Computed properties of Mg2Zn3SeTe4 (R3m)

The starting structure is that of ZnTe (F-43m), with 2/5 of the Zn replaced by Mg and 1/5 of the Te replaced by Se in one ordered arrangement.

VASP relaxed the cell in PBE, with PBE PAW potentials (Mg, Zn, Se, Te), a 450 eV cutoff, Gaussian smearing of 0.02 eV. That geometry also served for the hybrid HSE03 (VASP). A copy was also relaxed with the machine-learned potential PET-OMAD-S+D3(BJ).

Computing times, on virtual CPUs of a shared server
Method | k-points | One run
PBE (VASP) | 7×7×7 | 4 min on 2 CPUs
mBJ (VASP) | 7×7×7 | 9.4 min on 2 CPUs
HSE03 (VASP) | 4×4×4 | 9.8 min on 16 CPUs
PET-OMAD-S+D3(BJ) | n/a | under 1 s on 1 CPU
One run is the wall time to compute the 10-atom cell from scratch, at fixed geometry with those k-points, plus any analysis of its bands, orbitals and charges, which differs between methods.

Spin-orbit coupling is left out of the properties listed below, though the crystal holds Te.

The crystal is trigonal (R3m). Its primitive cell in fractional coordinates:
a, b, c = 4.392, 4.392, 18.223 Å; α, β, γ = 83.08°, 90°, 120°
Mg 0.4995 0.9989 0.5016
Mg 0.7029 0.4059 0.8912
Zn 0.3003 0.6006 0.0991
Zn 0.9014 0.8028 0.2958
Zn 0.097 0.194 0.7089
Se 0.7509 0.5017 0.7474
Te 0.9507 0.9013 0.148
Te 0.5515 0.1029 0.3456
Te 0.1463 0.2926 0.5611
Te 0.3496 0.6992 0.9512

At 0 K, PET-OMAD-S+D3(BJ) finds no imaginary vibration in a supercell of 40 atoms.

Band gap (eV): PBE gives 0.61, HSE03 gives 1.31
Formation energy (eV/atom): PBE gives −0.645, PET-OMAD-S+D3(BJ) gives −0.510
Volume per atom (Å³): PBE gives 30.14, PET-OMAD-S+D3(BJ) gives 27.71
Bulk modulus (GPa): PET-OMAD-S+D3(BJ) gives 48

In PBE the gap is direct; the valence edge is mainly Te p. mBJ in the program VASP disagrees on the band gap, giving 1.77 eV. Local-orbital PBE in the program CP2K has no result, as it failed a test of convergence.